Relaxed structures: CrNbO4

Films of CrNbO4 with (100) faces were cut to different thicknesses. Each has the bulk's composition, and bare surfaces. The in-plane lattice was held at the bulk's, and all atoms relaxed.

CrNbO4 (I-4m2), spin-polarized, relaxed in PBEsol (VASP):
{"group": "I-4m2", "cell": {"a": 3.873, "c": 9.449}, "sites": [["Cr", "2c", 0, 0.5, 0.25], ["Nb", "2b", 0, 0, 0.5], ["O", "4e", 0, 0, 0.2907], ["O", "4f", 0, 0.5, 0.0404]]}

The (100) surface of CrNbO4 (I-4m2), 3.9 Å film, spin-polarized, relaxed in PBEsol (VASP):
12
Lattice="3.8732 0 0 0 9.4491 0 0 0 14.9366" pbc="T T F"
O 0 4.191 6.069
O 1.937 1.943 6.436
Cr 0 2.304 6.61
O 1.937 7.708 6.573
O 0 0.374 6.796
Nb 1.937 0.016 7.15
Nb 0 4.741 7.786
O 1.937 5.098 8.141
Cr 1.937 7.028 8.326
O 0 2.983 8.364
O 0 6.668 8.5
O 1.937 8.916 8.867

The (100) surface of CrNbO4 (I-4m2), 5.8 Å film, spin-polarized, relaxed in PBEsol (VASP):
18
Lattice="3.8732 0 0 0 9.4491 0 0 0 16.8732" pbc="T T F"
O 0 0.305 6.25
O 1.937 1.999 6.216
O 1.937 7.598 6.469
Nb 1.937 9.407 6.549
Cr 0 2.335 6.607
O 0 4.155 6.645
O 0 2.54 8.437
Nb 0 4.775 8.437
O 1.937 5.238 8.437
O 0 6.793 8.437
Cr 1.937 7.154 8.437
O 1.937 9.305 8.437
O 0 4.155 10.228
Cr 0 2.335 10.267
Nb 1.937 9.407 10.324
O 1.937 7.598 10.404
O 0 0.305 10.623
O 1.937 1.999 10.658

The (100) surface of CrNbO4 (I-4m2), 7.7 Å film, spin-polarized, relaxed in PBEsol (VASP):
24
Lattice="3.8732 0 0 0 9.4491 0 0 0 18.8098" pbc="T T F"
O 1.937 1.92 6.246
O 0 4.183 6.28
O 0 0.304 6.506
Cr 0 2.28 6.529
O 1.937 7.633 6.536
Nb 1.937 9.412 6.873
Nb 0 4.763 8.003
O 1.937 5.164 8.217
O 0 2.766 8.353
O 0 6.736 8.378
Cr 1.937 7.114 8.503
O 1.937 9.143 8.684
O 0 4.418 10.126
Cr 0 2.389 10.307
O 1.937 2.011 10.432
O 1.937 7.491 10.456
O 0 0.44 10.593
Nb 1.937 0.039 10.807
Nb 0 4.688 11.937
O 0 2.909 12.273
O 1.937 5.029 12.303
Cr 1.937 7.004 12.28
O 1.937 8.907 12.53
O 0 6.645 12.564
